Relaxed structures: VNi2Ga

Films of VNi2Ga with (110) faces were cut to different thicknesses. Each has the bulk's composition, and bare surfaces. The in-plane lattice was held at the bulk's, and all atoms relaxed.

The (110) surface of VNi2Ga (Fm-3m), 4.0 Å film, relaxed in r2SCAN:
8
Lattice="4.0596 0 0 0 5.7412 0 0 0 15.0234" pbc="T T F"
Ga 2.03 0 6.358
Ni 0 1.486 6.639
V 2.03 2.871 6.62
Ni 0 4.255 6.639
V 0 0 8.404
Ni 2.03 1.384 8.385
Ni 2.03 4.357 8.385
Ga 0 2.871 8.665

The (110) surface of VNi2Ga (Fm-3m), 4.0 Å film, relaxed in PBEsol:
8
Lattice="4.0469 0 0 0 5.7231 0 0 0 15.0234" pbc="T T F"
Ga 2.023 0 6.356
Ni 0 1.488 6.628
V 2.023 2.862 6.641
Ni 0 4.235 6.628
V 0 0 8.382
Ni 2.023 1.374 8.395
Ni 2.023 4.349 8.395
Ga 0 2.862 8.668

The (110) surface of VNi2Ga (Fm-3m), 6.1 Å film, relaxed in r2SCAN:
12
Lattice="4.0596 0 0 0 5.7412 0 0 0 17.0468" pbc="T T F"
Ga 2.03 0 6.436
V 2.03 2.871 6.542
Ni 0 1.457 6.605
Ni 0 4.284 6.605
V 0 0 8.523
Ni 2.03 1.462 8.523
Ga 0 2.871 8.523
Ni 2.03 4.279 8.523
Ni 0 1.457 10.442
Ni 0 4.284 10.442
V 2.03 2.871 10.505
Ga 2.03 0 10.611

The (110) surface of VNi2Ga (Fm-3m), 6.1 Å film, relaxed in PBEsol:
12
Lattice="4.0469 0 0 0 5.7231 0 0 0 17.0468" pbc="T T F"
Ga 2.023 0 6.439
Ni 0 1.452 6.604
V 2.023 2.862 6.553
Ni 0 4.271 6.604
V 0 0 8.523
Ni 2.023 1.459 8.523
Ga 0 2.862 8.523
Ni 2.023 4.264 8.523
Ni 0 1.452 10.443
Ni 0 4.271 10.443
V 2.023 2.862 10.493
Ga 2.023 0 10.608

The (110) surface of VNi2Ga (Fm-3m), 8.1 Å film, relaxed in r2SCAN:
16
Lattice="4.0596 0 0 0 5.7412 0 0 0 19.0703" pbc="T T F"
Ga 2.03 0 6.392
V 2.03 2.871 6.486
Ni 0 1.495 6.649
Ni 0 4.247 6.649
Ni 2.03 1.471 8.394
Ni 2.03 4.27 8.394
V 0 0 8.5
Ga 0 2.871 8.655
Ga 2.03 0 10.416
V 2.03 2.871 10.571
Ni 0 1.4 10.676
Ni 0 4.342 10.676
Ni 2.03 1.376 12.422
Ni 2.03 4.365 12.422
V 0 0 12.585
Ga 0 2.871 12.678

The (110) surface of VNi2Ga (Fm-3m), 8.1 Å film, relaxed in PBEsol:
16
Lattice="4.0469 0 0 0 5.7231 0 0 0 19.0703" pbc="T T F"
Ga 2.023 0 6.399
V 2.023 2.862 6.489
Ni 0 1.491 6.656
Ni 0 4.233 6.656
Ni 2.023 1.478 8.396
Ni 2.023 4.245 8.396
V 0 0 8.503
Ga 0 2.862 8.67
Ga 2.023 0 10.4
V 2.023 2.862 10.567
Ni 0 1.384 10.674
Ni 0 4.339 10.674
Ni 2.023 1.371 12.414
Ni 2.023 4.352 12.414
V 0 0 12.581
Ga 0 2.862 12.671
